Monoclinic Cs2CdAsH from first principles

The starting structure is a calculated one from the Alexandria database (agm005001419).

HSE06: hybrid DFT (VASP), gave the structure
r2SCAN: meta-GGA DFT (VASP), relaxed for itself
PET-OMat-S: machine-learned potential, relaxed for itself
TASK: meta-GGA DFT (VASP), at the HSE06 geometry

Computing times, on virtual CPUs of a shared Intel Xeon server
Method | k-points | One run
HSE06 (VASP) | 2×4×2 | 4.5 min on 16 CPUs
r2SCAN (VASP) | 4×6×3 | 4 min on 4 CPUs
TASK (VASP) | 4×6×3 | 6 min on 2 CPUs
PET-OMat-S | n/a | under 1 s on 1 CPU
One run is the wall time to compute the 10-atom cell from scratch, at fixed geometry with those k-points, plus any analysis of its bands, orbitals and charges, which differs between methods. Semilocal runs correct the energies, forces and stresses of HSE06 (VASP) for a coarse k-mesh, and a single run's time leaves them out.

TASK is a meta-GGA for band gaps, whose exchange depends strongly on the kinetic energy density, with LDA correlation. The HSE06 k-mesh is coarse, which can put its gap about 0.05 eV off.

Property | Method and value
Band gap (eV) | HSE06 gives 2.06, r2SCAN gives 1.72, TASK gives 2.71
Formation energy (eV/atom) | HSE06 gives −0.353, r2SCAN gives −0.427, PET-OMat-S gives −0.318
Volume per atom (Å³) | HSE06 gives 35.31, r2SCAN gives 34.89, PET-OMat-S gives 36.24
Bulk modulus (GPa) | PET-OMat-S gives 13
Harmonic-mean electron mass (m_e) | r2SCAN gives 0.389, TASK gives 0.349
Harmonic-mean hole mass (m_e) | r2SCAN gives 2.99
Shear modulus (GPa) | PET-OMat-S gives 7
Debye temperature from elasticity (K) | PET-OMat-S gives 130
Highest TO phonon at Γ (cm⁻¹) | PET-OMat-S gives 1092

At 0 K, PBEsol in the program GPAW finds no imaginary vibration at the zone centre.

The crystal is monoclinic (P21/m). Its primitive cell in POSCAR format:
Cs2CdAsH
1.0
7.8244 0 -0.0008
0 4.5294 0
-3.625 0 9.9633
H As Cd Cs
2 2 2 4
Direct
0.7956 0.75 0.8204
0.2044 0.25 0.1796
0.6421 0.75 0.2861
0.3579 0.25 0.7139
0.538 0.75 0.7517
0.462 0.25 0.2483
0.1819 0.75 0.4072
0.8181 0.25 0.5928
0.2191 0.75 0.9471
0.7809 0.25 0.0529